Cubic Cu6AsPO8 from first principles

Cu6AsPO8 was derived from Ag3PO4 (P-43n) by replacing 50% of the P by As in an ordered pattern, then replacing Ag by Cu.

How was it computed?
Structure relaxed by r2SCAN in the program VASP. Also run on that structure: LDA (Quantum ESPRESSO). Relaxed separately: PBEsol (VASP) and the machine-learned potential SevenNet-l3i5.

Computing times, on virtual CPUs of a shared server
Method | k-points | One run
r2SCAN (VASP) | 5×5×5 | 3.9 min on 2 CPUs
PBEsol (VASP) | 5×5×5 | 2.1 min on 1 CPU
rSCAN (VASP) | 5×5×5 | 4.4 min on 2 CPUs
SevenNet-l3i5 | n/a | 1.3 s on 1 CPU
One run is the wall time to compute the 16-atom cell from scratch, at fixed geometry with those k-points, plus any analysis of its bands, orbitals and charges, which differs between methods.

A machine-learned potential finds that this structure, once disturbed, distorts and gains at least 54 meV per atom. The density of states is a broadened average over interpolated bands, and can be 20% or more from the value at the Fermi level itself. The orbitals' densities at the program's own Fermi level add up to more than the r2SCAN density of states. Two such values in three are over 10% too low, and some by half. The formation energy's elemental references include orthorhombic P.

Where are the atoms?
The crystal is cubic, P23 (No. 195), with a = 5.620 Å. Its sites are O 4e (0.160, 0.160, 0.840), 4e (0.323, 0.323, 0.323); As 1b (1/2, 1/2, 1/2); P 1a (0, 0, 0); Cu 6g (0, 1/2, 0.247).

What does the calculation predict?
Property | Method and value
Formation energy (eV/atom) | r2SCAN gives −0.980, PBEsol gives −0.857, SevenNet-l3i5 gives −0.820
Volume per atom (Å³) | r2SCAN gives 11.10, PBEsol gives 10.92, SevenNet-l3i5 gives 11.50
Density of states within 0.4 eV of E_F (states/eV per atom) | r2SCAN gives 0.13, PBEsol gives 0.22, LDA gives 0.17

It has no band gap in r2SCAN.

What is known of its stability?
At 0 K, SevenNet-l3i5 finds it unstable, with imaginary vibration at the zone centre (down to 98i cm⁻¹).